Relaxed structures: Fe3Ni

In Fe3Ni, one Ni atom in 8 was replaced by Mn or Ag. All runs used one cell of 32 atoms, in which the atoms and the lattice relaxed.

Fe3Ni (Fm-3m), spin-polarized, relaxed in PBEsol (Quantum ESPRESSO):
{"group": "Fm-3m", "cell": {"a": 5.627}, "sites": [["Fe", "4b", 0, 0, 0.5], ["Fe", "8c", 0.25, 0.25, 0.25], ["Ni", "4a", 0, 0, 0]]}

Mn substituting for Ni in Fe3Ni (Fm-3m), 1 in 8, spin-polarized, relaxed in PBEsol (Quantum ESPRESSO):
{"group": "Fm-3m", "cell": {"a": 11.242}, "sites": [["Fe", "8c", 0.25, 0.25, 0.25], ["Fe", "24e", 0, 0, 0.2506], ["Fe", "32f", 0.1241, 0.1241, 0.1241], ["Fe", "32f", 0.1252, 0.1252, 0.3748], ["Mn", "4a", 0, 0, 0], ["Ni", "4b", 0, 0, 0.5], ["Ni", "24d", 0, 0.25, 0.25]]}

Ag substituting for Ni in Fe3Ni (Fm-3m), 1 in 8, spin-polarized, relaxed in PBEsol (Quantum ESPRESSO):
{"group": "Fm-3m", "cell": {"a": 11.323}, "sites": [["Ag", "4a", 0, 0, 0], ["Fe", "8c", 0.25, 0.25, 0.25], ["Fe", "24e", 0, 0, 0.2505], ["Fe", "32f", 0.1246, 0.1246, 0.3754], ["Fe", "32f", 0.1289, 0.1289, 0.1289], ["Ni", "4b", 0, 0, 0.5], ["Ni", "24d", 0, 0.25, 0.25]]}
